PdAgZnGa (F-43m)

This crystal was modelled from PdAgZnIn (F-43m) by replacing In by Ga.

How was it computed?
The geometry is from r2SCAN (our DFT code, 500 eV cutoff) under symmetry constraints. Single-point runs followed with RPA@r2SCAN (VASP). Values from the hybrid HSE06 (our DFT code) and PBEsol (our DFT code) follow a separate relaxation.

Computing times, on virtual CPUs of a shared Intel Xeon server
Method | k-points | One run
r2SCAN (our DFT code) | 11×11×11 | 56 s on 1 CPU
PBEsol (our DFT code) | 11×11×11 | 81 s on 1 CPU
r2SCAN+SOC (our DFT code) | 11×11×11 | 2.2 min on 1 CPU
HSE06 (our DFT code) | 9×9×9 | 84 s on 4 CPUs
RPA@r2SCAN (VASP) | n/a | not given
One run is the wall time to compute the 4-atom cell from scratch, at fixed geometry with those k-points, plus any analysis of its bands, orbitals and charges, which differs between methods. The RPA's time for a cell covers about twenty starts of its program, on the primitive cell and several k-meshes, which count as one run.

The RPA's numerical error is about 5 meV per atom in a crystal with a clear gap and 15 in one without, or at times three times that, so it doesn't resolve smaller differences. The Fermi velocity is from interpolated bands, which at times puts it 10 to 20% too low. HSE06 tends to make a metal's bands too wide and its moments too large, so a GGA is often nearer to measurement. The density of states is a broadened average over interpolated bands, and can be 20% or more from the value at the Fermi level itself.

Where are the atoms?
Cubic, F-43m (No. 216), with a = 6.211 Å
Zn 4c (1/4, 1/4, 1/4)
Pd 4a (0, 0, 0)
Ag 4b (0, 0, 1/2)
Ga 4d (1/4, 1/4, 3/4)

What is known of its stability?
At 0 K, PBEsol finds no imaginary vibration at the zone centre.

What does the calculation predict?
Property | Method and value
Formation energy (eV/atom) | r2SCAN gives −0.279, HSE06 gives −0.378, PBEsol gives −0.310, RPA@r2SCAN gives −0.301
Volume per atom (Å³) | r2SCAN gives 14.97, HSE06 gives 15.25, PBEsol gives 14.71
Bulk modulus (GPa) | r2SCAN gives 131, HSE06 gives 120, PBEsol gives 137
Density of states at E_F (states/eV per atom) | r2SCAN gives 0.27, HSE06 gives 0.24, PBEsol gives 0.29
Shear modulus (GPa) | r2SCAN gives 29, HSE06 gives 30, PBEsol gives 29
Highest phonon at Γ (cm⁻¹) | HSE06 gives 156, PBEsol gives 164
Mean Fermi velocity (10⁵ m/s) | r2SCAN gives 12.1, HSE06 gives 13.7, PBEsol gives 11.3

It has no band gap in r2SCAN. It has none in HSE06 either.